Relaxed structures from a DFT study of Sb on Ge's site in GeO2 (P3121)

They can include metastable forms and reference structures, such as a clean host or a free molecule. Learned potentials proposed many of the starting structures, and made any amorphous part.

A periodic cell (Ge23O48Sb, charge -1), relaxed in r2SCAN:
72
Lattice="-4.9875 -8.6387 0 -9.9751 0 0 0 0 -11.3487" pbc="T T T"
Ge -11.086 -2.05 -11.286
Ge -6.146 -1.795 -11.265
O -4.303 -4.313 -11.116
O -9.084 -4.65 -10.794
O -1.695 -0.45 -10.828
O -6.928 -0.287 -10.847
O -8.744 -7.325 -9.979
O -11.271 -3.152 -9.919
O -13.655 -6.536 -9.845
O -6.153 -2.835 -9.842
Ge -5.144 -4.252 -9.543
Sb -8.438 0 -9.524
Ge -2.729 -0.011 -9.471
Ge -10.117 -4.389 -9.369
O -11.118 -5.81 -9.09
O -6.3 -5.488 -9
O -8.72 -2.028 -9.004
O -3.749 -1.336 -8.952
O -12.026 -8.34 -8.096
O -6.683 -8.202 -8.118
O -4.111 -3.99 -8.119
O -9.26 -4.321 -7.808
Ge -11.196 -6.857 -7.678
Ge -6.136 -6.597 -7.635
Ge -3.555 -2.417 -7.569
Ge -8.524 -2.733 -7.443
O -4.506 -6.926 -7.065
O -1.875 -2.605 -7.075
O -9.56 -7.177 -7.031
O -6.846 -2.864 -6.919
O -11.941 -6.002 -6.293
O -7.035 -6.012 -6.244
O -4.386 -1.74 -6.163
O -9.326 -1.832 -6.122
Ge -8.699 -6.317 -5.753
Ge -13.577 -6.244 -5.716
Ge -11.021 -1.94 -5.665
Ge -6.051 -1.967 -5.636
O -9.195 -4.716 -5.188
O -4.238 -4.681 -5.2
O -6.687 -0.387 -5.189
O -1.668 -0.363 -5.19
O -13.724 -7.312 -4.307
O -8.736 -7.316 -4.285
O -11.247 -2.982 -4.253
O -6.213 -2.93 -4.161
Ge -12.68 -8.633 -3.788
Ge -7.674 -8.623 -3.791
Ge -10.196 -4.317 -3.797
Ge -5.197 -4.306 -3.763
O -11.204 -5.696 -3.396
O -6.23 -5.646 -3.289
O -8.727 -1.318 -3.257
O -3.721 -1.315 -3.291
O -6.646 -8.26 -2.394
O -11.677 -8.243 -2.387
O -9.202 -3.952 -2.381
O -4.159 -3.922 -2.397
Ge -11.044 -6.666 -1.926
Ge -6.014 -6.699 -1.884
Ge -8.555 -2.395 -1.861
Ge -3.646 -2.326 -1.837
O -9.376 -6.895 -1.408
O -4.334 -6.839 -1.381
O -6.912 -2.635 -1.3
O -1.984 -2.64 -1.347
O -11.835 -5.766 -0.642
O -6.863 -6.042 -0.483
O -9.445 -1.731 -0.487
O -4.503 -1.49 -0.54
Ge -3.53 -5.888 -0.09
Ge -8.544 -6.227 0.001

A periodic cell (Ge23O48Sb, atomic moments summing to 0.8 μB), relaxed in r2SCAN:
72
Lattice="-4.9875 -8.6387 0 -9.9751 0 0 0 0 -11.3487" pbc="T T T"
Ge -8.599 -6.269 -11.344
Ge -11.066 -2.001 -11.317
O -6.649 -0.317 -11.009
O -4.304 -4.553 -10.927
O -9.236 -4.713 -10.828
O -1.696 -0.418 -10.842
O -13.997 -7.159 -10.028
O -6.292 -2.889 -9.959
O -8.754 -7.332 -9.946
O -11.326 -3.091 -9.947
Ge -5.284 -4.255 -9.479
Sb -7.84 -0.005 -9.456
Ge -2.711 -0.011 -9.456
Ge -10.274 -4.407 -9.431
O -11.279 -5.777 -8.957
O -6.338 -5.57 -8.965
O -3.763 -1.331 -8.968
O -8.995 -1.501 -8.891
O -6.689 -8.24 -8.066
O -4.253 -3.945 -8.078
O -9.304 -4.102 -7.979
O -11.642 -8.344 -7.897
Ge -6.085 -6.657 -7.591
Ge -3.615 -2.388 -7.565
Ge -11.033 -6.742 -7.486
Ge -8.683 -2.528 -7.484
O -4.396 -6.905 -7.13
O -6.976 -2.678 -7.068
O -1.95 -2.636 -7.052
O -9.347 -6.939 -7.035
O -4.468 -1.693 -6.185
O -11.885 -5.995 -6.127
O -6.868 -6.001 -6.144
O -9.432 -1.79 -6.065
Ge -13.572 -6.245 -5.691
Ge -6.14 -1.938 -5.694
Ge -8.54 -6.224 -5.639
Ge -1.151 -1.96 -5.629
O -4.244 -4.681 -5.21
O -6.766 -0.378 -5.175
O -1.76 -0.372 -5.187
O -9.202 -4.667 -5.149
O -13.812 -7.325 -4.312
O -6.294 -2.981 -4.277
O -8.767 -7.283 -4.242
O -11.325 -3.025 -4.235
Ge -10.241 -4.328 -3.756
Ge -5.251 -4.314 -3.805
Ge -7.781 -0.003 -3.781
Ge -2.763 -0.001 -3.781
O -11.28 -5.663 -3.282
O -6.333 -5.618 -3.322
O -3.775 -1.359 -3.316
O -8.817 -1.325 -3.249
O -11.752 -8.267 -2.388
O -6.739 -8.274 -2.381
O -9.229 -3.967 -2.354
O -4.206 -3.977 -2.417
Ge -11.121 -6.71 -1.869
Ge -6.131 -6.687 -1.933
Ge -8.578 -2.405 -1.871
Ge -3.543 -2.423 -1.925
O -4.436 -6.857 -1.501
O -9.45 -6.96 -1.379
O -6.89 -2.66 -1.437
O -1.872 -2.652 -1.419
O -11.956 -5.982 -0.488
O -6.932 -6.023 -0.505
O -4.353 -1.72 -0.523
O -9.377 -1.752 -0.429
Ge -3.69 -6.127 -0.078
Ge -6.039 -1.918 -0.074

A periodic cell (Ge23O48Sb, atomic moments summing to 0.8 μB), relaxed in r2SCAN:
72
Lattice="-4.9875 -8.6387 0 -9.9751 0 0 0 0 -11.3487" pbc="T T T"
Ge -11.021 -1.991 -11.309
O -6.441 -0.222 -11.064
O -4.287 -4.61 -10.903
O -9.21 -4.697 -10.822
O -1.639 -0.405 -10.832
O -8.741 -7.331 -9.976
O -13.823 -7.228 -9.966
O -11.318 -3.091 -9.96
O -6.242 -2.844 -10.008
Sb -7.828 -0.204 -9.591
Ge -5.282 -4.236 -9.488
Ge -2.7 -0.004 -9.475
Ge -10.263 -4.402 -9.433
O -11.299 -5.754 -8.998
O -6.348 -5.545 -8.981
O -3.749 -1.327 -8.989
O -9.184 -1.401 -8.74
O -6.728 -8.209 -8.064
O -4.263 -3.921 -8.08
O -11.792 -8.333 -8.016
O -9.303 -4.097 -7.974
Ge -11.128 -6.769 -7.558
Ge -6.134 -6.624 -7.593
Ge -3.621 -2.364 -7.569
Ge -8.74 -2.512 -7.438
O -9.451 -6.983 -7.061
O -4.46 -6.874 -7.111
O -7.012 -2.647 -7.091
O -1.965 -2.614 -7.027
O -11.928 -6.021 -6.169
O -6.967 -5.971 -6.178
O -4.5 -1.655 -6.213
O -9.443 -1.838 -5.969
Ge -8.638 -6.228 -5.688
Ge -3.634 -6.226 -5.694
Ge -6.166 -1.921 -5.714
Ge -1.18 -1.946 -5.592
O -9.265 -4.663 -5.178
O -4.253 -4.648 -5.222
O -6.81 -0.363 -5.21
O -1.756 -0.337 -5.185
O -13.82 -7.289 -4.295
O -8.799 -7.266 -4.264
O -6.291 -2.952 -4.283
O -11.359 -3.011 -4.199
Ge -12.773 -8.612 -3.79
Ge -7.748 -8.586 -3.786
Ge -5.234 -4.274 -3.803
Ge -10.24 -4.3 -3.748
O -11.27 -5.64 -3.276
O -6.289 -5.59 -3.302
O -3.738 -1.336 -3.327
O -8.822 -1.277 -3.215
O -11.724 -8.253 -2.418
O -6.735 -8.23 -2.386
O -4.157 -3.959 -2.434
O -9.179 -3.94 -2.378
Ge -3.452 -2.418 -1.962
Ge -11.099 -6.702 -1.876
Ge -6.092 -6.663 -1.916
Ge -8.534 -2.383 -1.869
O -6.833 -2.608 -1.46
O -9.42 -6.929 -1.405
O -4.415 -6.894 -1.435
O -1.783 -2.627 -1.441
O -11.925 -5.962 -0.497
O -6.911 -5.995 -0.501
O -4.24 -1.744 -0.535
O -9.313 -1.762 -0.391
Ge -5.937 -1.868 -0.122
Ge -8.581 -6.25 -0.009
Ge -3.632 -6.173 -0.023

A periodic cell (Ge23O48Sb, charge +1), relaxed in HSE06:
72
Lattice="-4.9875 -8.6387 0 -9.9751 0 0 0 0 -11.3487" pbc="T T T"
Ge -8.609 -6.295 -11.346
Ge -11.091 -1.978 -11.344
O -6.668 -0.438 -10.917
O -9.23 -4.758 -10.823
O -4.277 -4.679 -10.843
O -1.709 -0.436 -10.813
O -8.744 -7.361 -9.975
O -13.833 -7.279 -10.046
O -11.259 -3.056 -9.981
O -6.253 -2.973 -9.972
Ge -10.24 -4.36 -9.469
Sb -7.746 -0.013 -9.458
Ge -2.719 -0.015 -9.455
Ge -5.255 -4.305 -9.441
O -11.244 -5.688 -8.941
O -6.276 -5.611 -8.938
O -8.846 -1.384 -8.87
O -3.75 -1.314 -8.944
O -6.711 -8.223 -8.089
O -9.271 -3.98 -8.062
O -4.257 -3.907 -8.078
O -11.665 -8.221 -7.993
Ge -6.117 -6.68 -7.565
Ge -3.63 -2.37 -7.563
Ge -11.049 -6.634 -7.494
Ge -8.662 -2.479 -7.469
O -4.45 -6.908 -7.094
O -9.418 -6.901 -7.013
O -6.991 -2.602 -7.046
O -1.995 -2.618 -7.034
O -11.954 -6.025 -6.156
O -6.935 -6.03 -6.172
O -4.5 -1.703 -6.211
O -9.495 -1.756 -6.142
Ge -3.636 -6.274 -5.68
Ge -6.124 -1.954 -5.662
Ge -8.571 -6.245 -5.631
Ge -1.177 -1.963 -5.644
O -4.253 -4.736 -5.17
O -6.763 -0.423 -5.155
O -1.776 -0.408 -5.168
O -9.222 -4.708 -5.146
O -13.769 -7.353 -4.325
O -8.743 -7.31 -4.268
O -11.275 -3.024 -4.273
O -6.254 -3.019 -4.298
Ge -10.223 -4.31 -3.769
Ge -5.232 -4.328 -3.79
Ge -7.75 -0.002 -3.781
Ge -2.749 0.001 -3.783
O -11.241 -5.621 -3.259
O -6.283 -5.612 -3.279
O -3.753 -1.325 -3.289
O -8.769 -1.299 -3.236
O -11.751 -8.217 -2.409
O -6.746 -8.237 -2.408
O -9.238 -3.909 -2.392
O -4.221 -3.931 -2.42
Ge -11.105 -6.691 -1.899
Ge -6.152 -6.686 -1.919
Ge -8.609 -2.377 -1.881
Ge -3.571 -2.396 -1.932
O -9.478 -6.947 -1.358
O -4.493 -6.89 -1.426
O -6.953 -2.633 -1.407
O -1.935 -2.614 -1.394
O -11.967 -6.054 -0.506
O -6.972 -6.053 -0.519
O -4.419 -1.751 -0.544
O -9.423 -1.749 -0.462
Ge -3.664 -6.178 -0.091
Ge -6.049 -2.025 -0.067

A periodic cell (Ge23O48Sb, net moment 1 μB), relaxed in HSE06:
72
Lattice="-4.9875 -8.6387 0 -9.9751 0 0 0 0 -11.3487" pbc="T T T"
Ge -8.624 -6.293 -11.344
Ge -11.138 -2.024 -11.323
O -4.302 -4.637 -10.894
O -6.784 -0.37 -10.878
O -9.244 -4.765 -10.802
O -1.753 -0.475 -10.819
O -14.189 -7.382 -10.296
O -8.701 -7.339 -9.959
O -11.284 -3.104 -9.957
O -6.273 -2.941 -9.945
Ge -5.248 -4.26 -9.475
Ge -7.671 -8.632 -9.436
Ge -10.24 -4.387 -9.423
Sb -12.759 -8.383 -9.349
O -11.189 -5.746 -8.868
O -6.267 -5.554 -8.923
O -8.76 -1.324 -8.902
O -3.718 -1.272 -8.896
O -6.643 -8.192 -8.097
O -9.253 -3.94 -8.058
O -4.21 -3.893 -8.124
O -11.386 -8.381 -7.855
Ge -6.048 -6.644 -7.583
Ge -3.605 -2.369 -7.557
Ge -8.618 -2.411 -7.544
Ge -10.933 -6.746 -7.439
O -4.367 -6.863 -7.139
O -9.265 -6.832 -7.003
O -6.975 -2.638 -7.036
O -1.972 -2.639 -7.029
O -9.456 -1.748 -6.166
O -4.467 -1.736 -6.185
O -11.864 -6.06 -6.129
O -6.813 -6.029 -6.138
Ge -13.534 -6.277 -5.691
Ge -11.096 -1.995 -5.655
Ge -6.115 -1.95 -5.685
Ge -8.453 -6.224 -5.595
O -1.747 -0.457 -5.151
O -4.19 -4.754 -5.148
O -9.136 -4.712 -5.088
O -6.728 -0.435 -5.114
O -13.772 -7.397 -4.38
O -8.692 -7.332 -4.273
O -11.238 -3.067 -4.291
O -6.247 -3.028 -4.327
Ge -10.201 -4.351 -3.753
Ge -5.242 -4.34 -3.817
Ge -7.765 -0.029 -3.777
Ge -2.738 -0.049 -3.782
O -6.359 -5.596 -3.356
O -3.772 -1.337 -3.265
O -11.232 -5.654 -3.248
O -8.79 -1.323 -3.237
O -6.737 -8.251 -2.418
O -11.791 -8.226 -2.395
O -9.242 -3.935 -2.364
O -4.287 -3.925 -2.418
Ge -6.193 -6.662 -1.989
Ge -11.16 -6.703 -1.858
Ge -8.635 -2.389 -1.863
Ge -3.661 -2.396 -1.882
O -4.503 -6.739 -1.619
O -6.991 -2.612 -1.359
O -9.532 -6.967 -1.317
O -2.028 -2.656 -1.349
O -7.007 -6.04 -0.58
O -12.046 -6.044 -0.502
O -9.5 -1.776 -0.487
O -4.508 -1.702 -0.529
Ge -3.773 -6.183 -0.144
Ge -6.15 -1.914 -0.001

A periodic cell (Ge23O48Sb, charge -1), relaxed in HSE06:
72
Lattice="-4.9875 -8.6387 0 -9.9751 0 0 0 0 -11.3487" pbc="T T T"
Ge -8.585 -6.269 -11.324
O -4.297 -4.646 -10.942
O -6.813 -0.365 -10.858
O -9.073 -4.713 -10.759
O -1.688 -0.408 -10.774
O -11.48 -3.27 -10.402
O -8.737 -7.347 -9.963
O -13.784 -7.172 -9.975
O -6.21 -2.914 -10.014
Ge -10.219 -4.162 -9.569
Ge -5.234 -4.262 -9.526
Ge -7.68 -8.607 -9.423
Sb -8.046 -0.203 -9.314
O -6.233 -5.566 -8.957
O -3.679 -1.305 -8.939
O -11.107 -5.456 -8.848
O -9.434 -2.808 -8.774
O -11.673 -8.108 -8.157
O -6.638 -8.167 -8.108
O -4.244 -3.892 -8.14
Ge -10.984 -6.645 -7.57
Ge -6.036 -6.619 -7.572
Ge -3.626 -2.377 -7.573
O -8.833 -4.814 -7.282
Ge -8.694 -3.111 -7.212
O -4.38 -6.898 -7.098
O -7.034 -2.549 -7.126
O -2.016 -2.657 -7.004
O -9.489 -7.16 -6.866
O -11.888 -5.963 -6.211
O -4.526 -1.717 -6.243
O -6.809 -6.087 -6.125
O -9.473 -2.003 -6.094
Ge -8.566 -6.022 -5.846
Ge -13.519 -6.236 -5.712
Ge -6.172 -1.922 -5.748
Ge -11.141 -2.035 -5.61
O -4.213 -4.711 -5.201
O -6.796 -0.407 -5.184
O -1.691 -0.448 -5.179
O -9.029 -4.63 -4.829
O -8.62 -7.128 -4.397
O -6.284 -3.006 -4.39
O -13.702 -7.289 -4.326
O -11.352 -3.11 -4.263
Ge -7.719 -8.483 -3.907
Ge -5.219 -4.267 -3.852
Ge -12.726 -8.622 -3.787
Ge -10.24 -4.313 -3.664
O -3.843 -1.099 -3.388
O -11.26 -5.644 -3.224
O -6.231 -5.524 -3.241
O -8.781 -1.265 -3.234
O -6.71 -8.163 -2.502
O -4.231 -3.748 -2.515
O -11.718 -8.24 -2.414
O -9.412 -3.809 -2.21
Ge -3.67 -2.179 -2.042
Ge -11.11 -6.707 -1.859
Ge -6.097 -6.651 -1.931
Ge -8.649 -2.303 -1.835
O -2 -2.305 -1.598
O -4.447 -6.862 -1.424
O -6.994 -2.561 -1.388
O -9.468 -6.909 -1.334
O -4.492 -1.599 -0.613
O -6.949 -6.078 -0.523
O -11.95 -6.016 -0.507
O -9.491 -1.649 -0.449
Ge -1.212 -1.927 -0.106
Ge -6.118 -1.85 -0.05
Ge -3.634 -6.194 -0.028

A periodic cell (Ge23O48Sb, charge +1), relaxed in DD-RSH-CAM:
72
Lattice="-4.9875 -8.6387 0 -9.9751 0 0 0 0 -11.3487" pbc="T T T"
Ge -8.62 -6.313 -11.347
Ge -11.101 -1.996 -11.347
O -6.672 -0.492 -10.88
O -9.225 -4.809 -10.788
O -4.269 -4.733 -10.812
O -1.706 -0.488 -10.779
O -13.785 -7.31 -10.071
O -8.702 -7.389 -10.01
O -11.214 -3.083 -10.014
O -6.211 -3.007 -10.002
Ge -10.214 -4.356 -9.466
Sb -7.726 -0.012 -9.458
Ge -2.697 -0.014 -9.455
Ge -5.23 -4.309 -9.443
O -11.203 -5.654 -8.912
O -6.232 -5.584 -8.905
O -3.708 -1.285 -8.909
O -8.798 -1.353 -8.845
O -6.708 -8.172 -8.123
O -9.263 -3.926 -8.092
O -4.252 -3.857 -8.112
O -11.669 -8.168 -8.029
Ge -6.126 -6.661 -7.564
Ge -3.64 -2.352 -7.562
Ge -11.063 -6.614 -7.496
Ge -8.669 -2.456 -7.476
O -4.493 -6.885 -7.061
O -9.466 -6.875 -6.98
O -7.032 -2.578 -7.013
O -2.041 -2.597 -7.001
O -6.982 -6.052 -6.204
O -12 -6.046 -6.192
O -9.539 -1.781 -6.178
O -4.545 -1.724 -6.245
Ge -3.647 -6.291 -5.678
Ge -6.135 -1.97 -5.662
Ge -8.583 -6.261 -5.632
Ge -1.186 -1.982 -5.644
O -9.222 -4.756 -5.115
O -4.254 -4.786 -5.136
O -6.761 -0.472 -5.122
O -1.772 -0.459 -5.135
O -13.728 -7.381 -4.357
O -8.7 -7.337 -4.301
O -11.235 -3.051 -4.305
O -6.212 -3.045 -4.332
Ge -10.205 -4.312 -3.769
Ge -5.214 -4.328 -3.789
Ge -7.731 -0.002 -3.781
Ge -2.726 0 -3.783
O -3.711 -1.299 -3.254
O -11.201 -5.596 -3.225
O -6.244 -5.585 -3.246
O -8.728 -1.271 -3.204
O -4.22 -3.884 -2.452
O -11.749 -8.169 -2.443
O -6.741 -8.187 -2.442
O -9.237 -3.86 -2.426
Ge -11.115 -6.675 -1.898
Ge -6.161 -6.666 -1.919
Ge -8.621 -2.36 -1.883
Ge -3.584 -2.38 -1.93
O -4.537 -6.866 -1.391
O -6.999 -2.611 -1.373
O -1.981 -2.592 -1.364
O -9.523 -6.926 -1.325
O -7.017 -6.073 -0.552
O -4.467 -1.777 -0.576
O -12.008 -6.077 -0.539
O -9.466 -1.77 -0.495
Ge -3.672 -6.201 -0.084
Ge -6.064 -2.045 -0.066

A periodic cell (Ge23O48Sb, net moment 1 μB), relaxed in DD-RSH-CAM:
72
Lattice="-4.9875 -8.6387 0 -9.9751 0 0 0 0 -11.3487" pbc="T T T"
Ge -8.632 -6.304 -11.344
Ge -1.179 -2.038 -11.324
Ge -6.157 -1.942 -11.341
O -9.241 -4.808 -10.773
O -4.296 -4.727 -10.844
O -1.763 -0.524 -10.784
O -6.762 -0.427 -10.827
O -14.145 -7.49 -10.398
O -8.654 -7.356 -9.989
O -11.239 -3.12 -9.986
O -6.232 -2.988 -9.977
Ge -5.225 -4.276 -9.468
Ge -7.656 -8.63 -9.433
Sb -12.725 -8.347 -9.368
Ge -10.209 -4.372 -9.421
O -6.21 -5.554 -8.889
O -8.705 -1.24 -8.853
O -3.683 -1.242 -8.857
O -11.131 -5.698 -8.828
O -4.208 -3.842 -8.154
O -6.657 -8.148 -8.116
O -9.232 -3.853 -8.107
O -11.398 -8.324 -7.886
Ge -6.059 -6.64 -7.568
Ge -3.612 -2.352 -7.556
Ge -8.617 -2.357 -7.55
Ge -10.946 -6.72 -7.438
O -4.412 -6.849 -7.097
O -9.31 -6.796 -6.971
O -7.01 -2.596 -7.011
O -2.014 -2.621 -6.998
O -11.909 -6.093 -6.153
O -6.855 -6.053 -6.159
O -9.499 -1.76 -6.2
O -4.503 -1.757 -6.213
Ge -13.547 -6.3 -5.684
Ge -11.103 -2.015 -5.657
Ge -6.12 -1.959 -5.688
Ge -8.463 -6.242 -5.59
O -4.193 -4.809 -5.112
O -6.73 -0.477 -5.091
O -1.753 -0.514 -5.119
O -9.131 -4.764 -5.046
O -13.729 -7.42 -4.397
O -6.204 -3.045 -4.364
O -8.654 -7.364 -4.305
O -11.187 -3.091 -4.323
Ge -5.233 -4.34 -3.822
Ge -2.722 -0.055 -3.781
Ge -7.742 -0.029 -3.778
Ge -10.18 -4.352 -3.747
O -6.344 -5.566 -3.348
O -11.189 -5.629 -3.211
O -8.741 -1.302 -3.209
O -3.731 -1.318 -3.228
O -6.74 -8.198 -2.452
O -11.784 -8.184 -2.428
O -9.242 -3.887 -2.389
O -4.306 -3.88 -2.446
Ge -6.215 -6.633 -2.006
Ge -11.166 -6.692 -1.859
Ge -8.647 -2.37 -1.863
Ge -3.676 -2.389 -1.882
O -4.551 -6.685 -1.621
O -9.572 -6.941 -1.283
O -7.038 -2.583 -1.319
O -2.078 -2.642 -1.312
O -7.052 -6.059 -0.618
O -4.55 -1.742 -0.554
O -12.09 -6.094 -0.53
O -9.552 -1.797 -0.526
Ge -3.791 -6.226 -0.161

A periodic cell (Ge23O48Sb, charge -1), relaxed in DD-RSH-CAM:
72
Lattice="-4.9875 -8.6387 0 -9.9751 0 0 0 0 -11.3487" pbc="T T T"
Ge -8.587 -6.28 -11.337
O -4.277 -4.715 -10.896
O -9.104 -4.757 -10.775
O -1.702 -0.455 -10.754
O -6.829 -0.433 -10.816
O -11.422 -3.273 -10.426
O -6.173 -2.969 -10.053
O -8.679 -7.353 -9.999
O -13.764 -7.242 -10.013
Ge -10.197 -4.158 -9.587
Ge -5.205 -4.277 -9.52
Ge -7.66 -8.603 -9.43
Sb -8.013 -0.205 -9.285
O -6.191 -5.539 -8.907
O -3.653 -1.262 -8.907
O -11.048 -5.406 -8.803
O -9.394 -2.872 -8.767
O -11.65 -8.023 -8.212
O -4.231 -3.835 -8.174
O -6.63 -8.128 -8.148
Ge -10.982 -6.599 -7.56
Ge -6.047 -6.617 -7.564
Ge -3.641 -2.345 -7.578
O -8.763 -4.797 -7.215
Ge -8.693 -3.113 -7.202
O -4.41 -6.863 -7.082
O -7.074 -2.508 -7.097
O -2.066 -2.617 -6.977
O -9.522 -7.1 -6.84
O -4.571 -1.719 -6.284
O -11.934 -5.969 -6.244
O -6.839 -6.145 -6.135
O -9.521 -2.052 -6.115
Ge -8.566 -6.018 -5.834
Ge -13.533 -6.241 -5.718
Ge -6.178 -1.932 -5.745
Ge -11.16 -2.057 -5.608
O -4.215 -4.751 -5.17
O -6.787 -0.452 -5.147
O -1.697 -0.497 -5.141
O -9.06 -4.677 -4.804
O -13.661 -7.311 -4.368
O -8.594 -7.149 -4.426
O -6.246 -3.036 -4.431
O -11.337 -3.132 -4.284
Ge -7.708 -8.479 -3.909
Ge -5.199 -4.263 -3.85
Ge -12.706 -8.612 -3.79
Ge -10.242 -4.306 -3.66
O -3.814 -1.063 -3.351
O -11.228 -5.619 -3.177
O -6.18 -5.503 -3.215
O -8.737 -1.232 -3.214
O -4.229 -3.694 -2.553
O -6.708 -8.115 -2.539
O -11.718 -8.194 -2.442
O -9.426 -3.747 -2.253
Ge -3.685 -2.154 -2.038
Ge -11.109 -6.701 -1.857
Ge -6.103 -6.638 -1.937
Ge -8.665 -2.274 -1.846
O -2.049 -2.282 -1.563
O -4.486 -6.852 -1.399
O -7.048 -2.548 -1.356
O -9.499 -6.901 -1.309
O -6.983 -6.092 -0.562
O -4.555 -1.628 -0.646
O -11.986 -6.069 -0.526
O -9.533 -1.645 -0.498
Ge -1.215 -1.935 -0.112
Ge -3.641 -6.238 -0.028
Ge -6.142 -1.886 -0.044
